Relaxed structures: Ta2Mo3S5Se5

In Ta2Mo3S5Se5, one Mo atom in 6 (next to 4 S and 2 Se) was replaced by Cr, Sb or Bi. All runs used one cell of 30 atoms, in which the atoms and the lattice relaxed.

Ta2Mo3S5Se5 (P1), relaxed in r2SCAN+rVV10:
30
Lattice="-6.3505 1.6581 -0.075 -0.0026 6.6226 0.001 -2.034 -1.6569 -14.1878" pbc="T T T"
Ta -2.05 1.654 -14.104
Ta -2.051 4.965 -14.104
S -6.593 0.002 -12.524
S -6.594 3.313 -12.523
S -3.266 1.654 -11.981
S -3.267 4.965 -11.98
Mo -7.964 1.657 -11.383
Mo -7.965 4.968 -11.382
Se -6.027 1.658 -9.769
Se -6.029 4.969 -9.768
S -2.825 -0.001 -9.251
S -2.826 3.31 -9.251
Mo -7.568 3.313 -8.621
Mo -7.569 6.624 -8.62
S -5.796 3.314 -6.972
S -5.798 6.625 -6.971
S -2.526 1.656 -6.501
S -2.527 4.967 -6.5
Ta -0.869 -0.001 -5.791
Ta -0.87 3.311 -5.79
Se -5.315 1.658 -4.112
Se -5.317 4.97 -4.112
Se -2.204 3.31 -3.574
Se -2.205 6.621 -3.574
Mo -0.446 1.655 -2.816
Mo -0.447 4.966 -2.815
Se -4.857 3.314 -1.23
Se -4.858 6.625 -1.229
Se -1.814 1.655 -0.659
Se -1.816 4.966 -0.659

Ta2Mo3S5Se5 (P1), relaxed in rVV10:
30
Lattice="-6.3679 1.6817 -0.0918 -0.0044 6.7104 0.0011 -2.0741 -1.6786 -14.3814" pbc="T T T"
Ta -2.091 1.677 -14.283
Ta -2.093 5.032 -14.282
S -6.621 0.004 -12.709
S -6.623 3.359 -12.708
S -3.325 1.676 -12.138
S -3.327 5.031 -12.137
Mo -8.014 1.68 -11.553
Mo -8.016 5.036 -11.552
Se -6.039 1.682 -9.92
Se -6.041 5.037 -9.92
S -2.871 -0.002 -9.376
S -2.873 3.354 -9.376
Mo -7.611 3.359 -8.754
Mo -7.614 6.714 -8.753
S -5.812 3.36 -7.085
S -5.814 6.715 -7.085
S -2.568 1.677 -6.589
S -2.571 5.032 -6.588
Ta -0.887 -0.001 -5.873
Ta -0.889 3.354 -5.872
Se -5.314 1.682 -4.193
Se -5.317 5.038 -4.192
Se -2.248 3.354 -3.627
Se -2.25 6.709 -3.626
Mo -0.457 1.677 -2.86
Mo -0.459 5.032 -2.859
Se -4.854 3.36 -1.262
Se -4.856 6.716 -1.262
Se -1.845 1.677 -0.665
Se -1.847 5.032 -0.664

Cr substituting for Mo (next to 4 S and 2 Se) in Ta2Mo3S5Se5 (P1), 1 in 6, relaxed in r2SCAN+rVV10:
30
Lattice="-6.3395 1.6563 -0.0776 -0.0033 6.6067 0.0005 -2.0293 -1.6515 -14.1343" pbc="T T T"
Ta -2.05 4.921 -14.054
Ta -2.046 1.684 -14.036
S -6.575 0.016 -12.481
S -6.573 3.297 -12.459
S -3.26 1.64 -11.906
S -3.266 4.965 -11.928
Mo -7.949 4.968 -11.351
Mo -7.944 1.648 -11.315
Se -6.037 1.604 -9.684
Se -6.05 5.014 -9.703
S -2.765 -0.062 -9.173
S -2.768 3.364 -9.193
Mo -7.554 3.311 -8.591
Cr -7.55 6.608 -8.583
S -5.771 3.31 -6.967
S -5.843 6.611 -6.993
S -2.548 1.651 -6.494
S -2.485 4.956 -6.538
Ta -0.872 0.027 -5.779
Ta -0.875 3.277 -5.783
Se -5.3 1.643 -4.113
Se -5.309 4.975 -4.112
Se -2.207 3.316 -3.569
Se -2.214 6.593 -3.571
Mo -0.452 1.645 -2.846
Mo -0.447 4.961 -2.789
Se -4.873 3.311 -1.232
Se -4.828 6.61 -1.23
Se -1.793 1.655 -0.665
Se -1.841 4.951 -0.649

Cr substituting for Mo (next to 4 S and 2 Se) in Ta2Mo3S5Se5 (P1), 1 in 6, relaxed in rVV10:
30
Lattice="-6.3622 1.683 -0.1007 -0.0067 6.7004 0.002 -2.0856 -1.677 -14.33" pbc="T T T"
Ta -2.104 1.676 -14.217
Ta -2.11 5.021 -14.229
S -6.62 0.008 -12.676
S -6.621 3.356 -12.654
S -3.334 1.671 -12.065
S -3.343 5.024 -12.086
Mo -8.013 1.672 -11.513
Mo -8.018 5.04 -11.515
Se -6.068 1.631 -9.853
Se -6.075 5.084 -9.855
S -2.818 -0.062 -9.31
S -2.825 3.407 -9.311
Mo -7.614 3.357 -8.731
Cr -7.61 6.706 -8.721
S -5.814 3.358 -7.079
S -5.863 6.708 -7.12
S -2.585 1.673 -6.575
S -2.551 5.024 -6.63
Ta -0.899 -0.002 -5.862
Ta -0.902 3.348 -5.861
Se -5.312 1.68 -4.201
Se -5.314 5.039 -4.203
Se -2.262 3.353 -3.619
Se -2.264 6.695 -3.616
Mo -0.464 1.676 -2.867
Mo -0.467 5.025 -2.856
Se -4.857 3.362 -1.274
Se -4.855 6.707 -1.27
Se -1.845 1.678 -0.663
Se -1.852 5.022 -0.657

Sb substituting for Mo (next to 4 S and 2 Se) in Ta2Mo3S5Se5 (P1), 1 in 6, relaxed in r2SCAN+rVV10:
30
Lattice="-6.3886 1.6812 -0.0453 0.0019 6.7314 -0.0023 -1.9868 -1.6788 -14.3317" pbc="T T T"
Ta -2.006 5.049 -14.268
Ta -2 1.69 -14.232
S -6.547 3.367 -12.717
S -6.605 0.004 -12.618
S -3.295 1.685 -12.193
S -3.211 5.055 -12.118
Mo -7.978 1.748 -11.599
Mo -7.981 4.989 -11.604
Se -6.035 4.936 -9.951
Se -6.032 1.8 -9.944
S -2.83 0.11 -9.463
S -2.83 3.263 -9.468
Mo -1.207 1.687 -8.693
Sb -7.566 6.733 -8.618
S -5.853 3.367 -7.011
S -5.763 6.732 -6.789
S -2.46 1.688 -6.582
S -2.483 5.048 -6.367
Ta -0.817 0.048 -5.644
Ta -0.814 3.321 -5.642
Se -5.279 1.682 -4.056
Se -5.266 5.042 -4.064
Se -2.236 3.365 -3.555
Se -2.219 6.73 -3.552
Mo -0.438 1.701 -2.899
Mo -0.43 5.029 -2.867
Se -4.924 3.36 -1.221
Se -4.913 6.734 -1.213
Se -1.794 1.679 -0.71
Se -1.797 5.052 -0.703

Sb substituting for Mo (next to 4 S and 2 Se) in Ta2Mo3S5Se5 (P1), 1 in 6, relaxed in rVV10:
30
Lattice="-6.3867 1.7095 -0.0676 -0.0028 6.8271 -0.0009 -2.0336 -1.7043 -14.5948" pbc="T T T"
Ta -2.059 1.713 -14.509
Ta -2.062 5.118 -14.514
S -6.588 3.418 -12.98
S -6.629 0.01 -12.881
S -3.351 1.706 -12.43
S -3.286 5.126 -12.349
Mo -8.021 1.773 -11.831
Mo -8.026 5.066 -11.836
Se -6.025 1.844 -10.168
Se -6.031 4.996 -10.178
S -2.886 0.117 -9.652
S -2.887 3.302 -9.659
Mo -1.246 1.711 -8.859
Sb -7.577 6.829 -8.781
S -5.857 3.42 -7.167
S -5.747 6.831 -6.896
S -2.502 1.711 -6.7
S -2.523 5.118 -6.443
Ta -0.836 0.048 -5.755
Ta -0.833 3.367 -5.75
Se -5.257 5.118 -4.151
Se -5.266 1.712 -4.148
Se -2.269 3.411 -3.614
Se -2.258 6.826 -3.613
Mo -0.45 1.72 -2.944
Mo -0.444 5.106 -2.907
Se -4.904 3.41 -1.261
Se -4.894 6.836 -1.252
Se -1.829 1.7 -0.721
Se -1.837 5.125 -0.712

Bi substituting for Mo (next to 4 S and 2 Se) in Ta2Mo3S5Se5 (P1), 1 in 6, relaxed in r2SCAN+rVV10:
30
Lattice="-6.3675 1.688 -0.0592 -0.0016 6.7553 -0.0014 -2.008 -1.6862 -14.4859" pbc="T T T"
Ta -2.031 1.694 -14.428
Ta -2.031 5.066 -14.418
S -6.576 3.378 -12.901
S -6.613 0.004 -12.778
S -3.305 1.689 -12.376
S -3.234 5.07 -12.27
Mo -7.987 4.999 -11.751
Mo -7.983 1.759 -11.748
Se -6.012 1.856 -10.13
Se -6.013 4.902 -10.137
S -2.878 0.152 -9.629
S -2.876 3.229 -9.634
Mo -1.237 1.693 -8.818
Bi -7.538 6.754 -8.712
S -5.859 3.383 -7.111
S -5.705 6.758 -6.762
S -2.46 1.695 -6.663
S -2.498 5.066 -6.316
Ta -0.824 0.043 -5.692
Ta -0.82 3.339 -5.685
Se -5.278 1.696 -4.08
Se -5.267 5.057 -4.082
Se -2.22 3.37 -3.567
Se -2.208 6.759 -3.567
Mo -0.439 1.702 -2.89
Mo -0.433 5.052 -2.86
Se -4.9 3.367 -1.237
Se -4.893 6.765 -1.231
Se -1.798 1.678 -0.711
Se -1.803 5.076 -0.707

Bi substituting for Mo (next to 4 S and 2 Se) in Ta2Mo3S5Se5 (P1), 1 in 6, relaxed in rVV10:
30
Lattice="-6.371 1.7083 -0.0816 0.0024 6.8514 -0.002 -2.0586 -1.71 -14.7258" pbc="T T T"
Ta -2.088 1.72 -14.677
Ta -2.082 5.138 -14.645
S -6.618 3.423 -13.14
S -6.645 0.001 -13.019
S -3.361 1.714 -12.584
S -3.299 5.145 -12.48
Mo -8.029 1.779 -11.961
Mo -1.662 3.361 -11.885
Se -6.006 1.89 -10.334
Se -6.01 4.956 -10.34
S -2.931 0.155 -9.794
S -2.922 3.275 -9.798
Mo -1.269 1.715 -8.959
Bi -7.545 6.848 -8.875
S -5.864 3.425 -7.25
S -5.697 6.848 -6.876
S -2.505 1.719 -6.767
S -2.533 5.137 -6.407
Ta -0.847 0.043 -5.799
Ta -0.84 3.385 -5.793
Se -5.272 1.719 -4.172
Se -5.264 5.121 -4.169
Se -2.252 3.417 -3.627
Se -2.244 6.859 -3.63
Mo -0.451 1.719 -2.927
Mo -0.444 5.131 -2.901
Se -4.882 3.41 -1.274
Se -4.873 6.858 -1.272
Se -1.833 1.702 -0.716
Se -1.837 5.151 -0.715
